Monoclinic Tl2CdTe2 from first principles

This crystal was modelled from In2HgTe2 (P21/m) by replacing Hg by Cd, then replacing In by Tl.

VASP relaxed the cell in r2SCAN, with PBE PAW potentials (Cd, Te, Tl_d), a 520 eV cutoff, Gaussian smearing of 0.1 eV. That geometry also served for the hybrid HSE06 (VASP). A copy was also relaxed with PBEsol (VASP) and the machine-learned potential PET-OMat-S.

Computing times, on virtual CPUs of a shared Intel Xeon server
Method | k-points | One run
r2SCAN (VASP) | 5×8×3 | not given
r2SCAN (GPAW) | 5×8×3 | 5.2 min on 8 CPUs
PBEsol (VASP) | 5×8×3 | not given
OFR2 (VASP) | 5×8×3 | not given
N12-SX (VASP) | 3×4×2 | not given
HSE06 (VASP) | 3×4×2 | not given
PET-OMat-S | n/a | under 1 s on 1 CPU
One run is the wall time to compute the 10-atom cell from scratch, at fixed geometry with those k-points, plus any analysis of its bands, orbitals and charges, which differs between methods.

An atom moved by 1.2 Å as the cell relaxed, so its bonds may not be those that it was built with. The cell's proportions changed by 34% as it relaxed. Spin-orbit coupling is left out of the properties listed below, though the crystal holds Te and Tl. The density of states is a broadened average over interpolated bands, and can be 20% or more from the value at the Fermi level itself.

The crystal is monoclinic (P21/m). Its primitive cell in extended XYZ format, in Å:
10
Lattice="7.0967 0 -1.2445 0 4.5735 0 -3.079 0 11.9134" pbc="T T T"
Tl 3.634 3.43 3.881
Tl 0.384 1.143 6.788
Tl 4.342 3.43 8.169
Tl -0.325 1.143 2.5
Te 0.093 3.43 4.384
Te 3.924 1.143 6.285
Te 1.338 3.43 9.474
Te 2.679 1.143 1.195
Cd -0.86 3.43 11.515
Cd 4.878 1.143 -0.846

At 0 K, PET-OMat-S finds no imaginary vibration in a supercell of 40 atoms.

Band gap (eV): r2SCAN gives 0.34, HSE06 gives 0.47, PBEsol gives 0.00
Formation energy (eV/atom): r2SCAN gives −0.330, PBEsol gives −0.184, PET-OMat-S gives −0.274
Volume per atom (Å³): r2SCAN gives 36.91, PBEsol gives 34.21, PET-OMat-S gives 38.04
Bulk modulus (GPa): PET-OMat-S gives 13
Density of states at E_F (states/eV per atom): PBEsol gives 0.03

In r2SCAN the gap is direct; the valence edge is mainly Te p and Tl s.